Relaxed structures: LaRhGa

In LaRhGa, every La atom was replaced by Pr or Gd. Each began in the structure of LaRhGa, and the atoms and the lattice relaxed within its symmetry.

LaRhGa (P-62m), relaxed in PBEsol (VASP):
{"group": "P-62m", "cell": {"a": 7.072, "c": 4.164}, "sites": [["Ga", "3g", 0, 0.2322, 0.5], ["La", "3f", 0, 0.5816, 0], ["Rh", "1a", 0, 0, 0], ["Rh", "2d", "1/3", "2/3", 0.5]]}

LaRhGa (P-62m), relaxed in BEEF-vdW (VASP):
{"group": "P-62m", "cell": {"a": 7.339, "c": 4.156}, "sites": [["Ga", "3g", 0, 0.2343, 0.5], ["La", "3f", 0, 0.5838, 0], ["Rh", "1a", 0, 0, 0], ["Rh", "2d", "1/3", "2/3", 0.5]]}

LaRhGa (P-62m), relaxed in OFR2 (VASP):
{"group": "P-62m", "cell": {"a": 7.158, "c": 4.109}, "sites": [["Ga", "3g", 0, 0.2317, 0.5], ["La", "3f", 0, 0.5815, 0], ["Rh", "1a", 0, 0, 0], ["Rh", "2d", "1/3", "2/3", 0.5]]}

GdRhGa (P-62m), spin-polarized, relaxed in BEEF-vdW (VASP):
{"group": "P-62m", "cell": {"a": 7.288, "c": 3.899}, "sites": [["Ga", "3g", 0, 0.2498, 0.5], ["Gd", "3f", 0, 0.592, 0], ["Rh", "1a", 0, 0, 0], ["Rh", "2d", "1/3", "2/3", 0.5]]}

GdRhGa (P-62m), spin-polarized, relaxed in r2SCAN (VASP):
{"group": "P-62m", "cell": {"a": 7.151, "c": 3.902}, "sites": [["Ga", "3g", 0, 0.2459, 0.5], ["Gd", "3f", 0, 0.5884, 0], ["Rh", "1a", 0, 0, 0], ["Rh", "2d", "1/3", "2/3", 0.5]]}

GdRhGa (P-62m), held on the lattice of LaRhGa, spin-polarized, relaxed in PBEsol (VASP):
{"group": "P-62m", "cell": {"a": 7.072, "c": 4.164}, "sites": [["Ga", "3g", 0, 0.2427, 0.5], ["Gd", "3f", 0, 0.5895, 0], ["Rh", "1a", 0, 0, 0], ["Rh", "2d", "1/3", "2/3", 0.5]]}

GdRhGa (P-62m), held on the lattice of LaRhGa, spin-polarized, relaxed in BEEF-vdW (VASP):
{"group": "P-62m", "cell": {"a": 7.338, "c": 4.157}, "sites": [["Ga", "3g", 0, 0.2454, 0.5], ["Gd", "3f", 0, 0.592, 0], ["Rh", "1a", 0, 0, 0], ["Rh", "2d", "1/3", "2/3", 0.5]]}

GdRhGa (P-62m), held on the lattice of LaRhGa, spin-polarized, relaxed in r2SCAN (VASP):
{"group": "P-62m", "cell": {"a": 7.233, "c": 4.132}, "sites": [["Ga", "3g", 0, 0.2417, 0.5], ["Gd", "3f", 0, 0.5909, 0], ["Rh", "1a", 0, 0, 0], ["Rh", "2d", "1/3", "2/3", 0.5]]}
